Computed properties of TaNbRu4Cu2 (I4/mmm)

TaNbRu4Cu2 was modelled from TaRu2Ni (P4/mmm) by replacing 50% of the Ta by Nb in an ordered pattern, then replacing Ni by Cu.

We optimised the atoms and lattice with plane-wave r2SCAN, keeping the symmetry. For comparison we relaxed it with PBEsol and the machine-learned potential SevenNet-0.

Computing times, on virtual CPUs of a shared AMD EPYC server
Method | k-points | One run
r2SCAN | 10×10×10 | 1.7 min on 1 CPU
PBEsol | 10×10×10 | 65 s on 1 CPU
r2SCAN (second run) | 10×10×10 | 60 s on 1 CPU
SevenNet-0 | n/a | under 1 s on 1 CPU
One run is the wall time to compute the 8-atom cell from scratch, at fixed geometry with those k-points, plus any analysis of its bands, orbitals and charges, which differs between methods.

The density of states is a broadened average over interpolated bands, and can be 20% or more from the value at the Fermi level itself.

The crystal is tetragonal (I4/mmm). Its primitive cell in JSON:
{"lattice_angstrom": [[3.9374, 0.0, 3.6098], [0.0, 3.9374, 3.6098], [-3.9374, 0.0, 3.6098]], "species": ["Cu", "Cu", "Ru", "Ru", "Ru", "Ru", "Nb", "Ta"], "fractional": [[0.0, 0.5, 0.5], [0.5, 0.5, 0.0], [0.0, 0.5, 0.0], [0.5, 0.5, 0.5], [0.5, 0.0, 0.0], [0.0, 0.0, 0.5], [0.0, 0.0, 0.0], [0.5, 0.0, 0.5]]}

Formation energy (eV/atom): r2SCAN gives −0.133, PBEsol gives −0.103, SevenNet-0 gives −0.008
Volume per atom (Å³): r2SCAN gives 13.99, PBEsol gives 13.79, SevenNet-0 gives 14.58
Bulk modulus (GPa): PBEsol gives 264, SevenNet-0 gives 234
Density of states at E_F (states/eV per atom): r2SCAN gives 0.92, PBEsol gives 1.00
Shear modulus (GPa): PBEsol gives 113, SevenNet-0 gives 25
Debye temperature from elasticity (K): PBEsol gives 424, SevenNet-0 gives 206
Highest phonon at Γ (cm⁻¹): r2SCAN gives 246, PBEsol gives 246, SevenNet-0 gives 229

It has no band gap in r2SCAN, and the states at the Fermi level are mainly Ru d.

At 0 K, r2SCAN finds no imaginary vibration at the zone centre.